Relaxed structures: MgCuP

In MgCuP, every Mg atom was replaced by Zn or Sn. Each began in the structure of MgCuP, and the atoms and the lattice relaxed within its symmetry.

MgCuP (P-62m), relaxed in vdW-DF3-opt1 (Quantum ESPRESSO):
{"group": "P-62m", "cell": {"a": 6.306, "c": 3.79}, "sites": [["Cu", "3g", 0, 0.7486, 0.5], ["Mg", "3f", 0, 0.4118, 0], ["P", "1a", 0, 0, 0], ["P", "2d", "1/3", "2/3", 0.5]]}

MgCuP (P-62m), relaxed in HSE06 (our DFT code):
{"group": "P-62m", "cell": {"a": 6.361, "c": 3.805}, "sites": [["Cu", "3g", 0, 0.7492, 0.5], ["Mg", "3f", 0, 0.4107, 0], ["P", "1a", 0, 0, 0], ["P", "2d", "1/3", "2/3", 0.5]]}

MgCuP (P-62m), relaxed in LDA (CP2K):
{"group": "P-62m", "cell": {"a": 6.274, "c": 3.767}, "sites": [["Cu", "3g", 0, 0.7508, 0.5], ["Mg", "3f", 0, 0.4111, 0], ["P", "1a", 0, 0, 0], ["P", "2d", "1/3", "2/3", 0.5]]}

ZnCuP (P-62m), unstable to distortion according to a learned potential, relaxed in PBEsol (our DFT code):
{"group": "P-62m", "cell": {"a": 6.231, "c": 3.645}, "sites": [["Cu", "3g", 0, 0.7411, 0.5], ["P", "1a", 0, 0, 0], ["P", "2d", "1/3", "2/3", 0.5], ["Zn", "3f", 0, 0.3978, 0]]}

ZnCuP (P-62m), unstable to distortion according to a learned potential, relaxed in HSE06 (our DFT code):
{"group": "P-62m", "cell": {"a": 6.324, "c": 3.7}, "sites": [["Cu", "3g", 0, 0.7402, 0.5], ["P", "1a", 0, 0, 0], ["P", "2d", "1/3", "2/3", 0.5], ["Zn", "3f", 0, 0.3945, 0]]}

ZnCuP (P-62m), unstable to distortion according to a learned potential, relaxed in LDA (CP2K):
{"group": "P-62m", "cell": {"a": 6.2, "c": 3.622}, "sites": [["Cu", "3g", 0, 0.7404, 0.5], ["P", "1a", 0, 0, 0], ["P", "2d", "1/3", "2/3", 0.5], ["Zn", "3f", 0, 0.3963, 0]]}

SnCuP (P-62m), unstable to distortion according to a learned potential, relaxed in PBEsol (our DFT code):
{"group": "P-62m", "cell": {"a": 6.446, "c": 4.332}, "sites": [["Cu", "3g", 0, 0.7603, 0.5], ["P", "1a", 0, 0, 0], ["P", "2d", "1/3", "2/3", 0.5], ["Sn", "3f", 0, 0.419, 0]]}

SnCuP (P-62m), unstable to distortion according to a learned potential, relaxed in HSE06 (our DFT code):
{"group": "P-62m", "cell": {"a": 6.589, "c": 4.337}, "sites": [["Cu", "3g", 0, 0.7534, 0.5], ["P", "1a", 0, 0, 0], ["P", "2d", "1/3", "2/3", 0.5], ["Sn", "3f", 0, 0.414, 0]]}

SnCuP (P-62m), unstable to distortion according to a learned potential, relaxed in LDA (CP2K):
{"group": "P-62m", "cell": {"a": 6.399, "c": 4.324}, "sites": [["Cu", "3g", 0, 0.7631, 0.5], ["P", "1a", 0, 0, 0], ["P", "2d", "1/3", "2/3", 0.5], ["Sn", "3f", 0, 0.4167, 0]]}
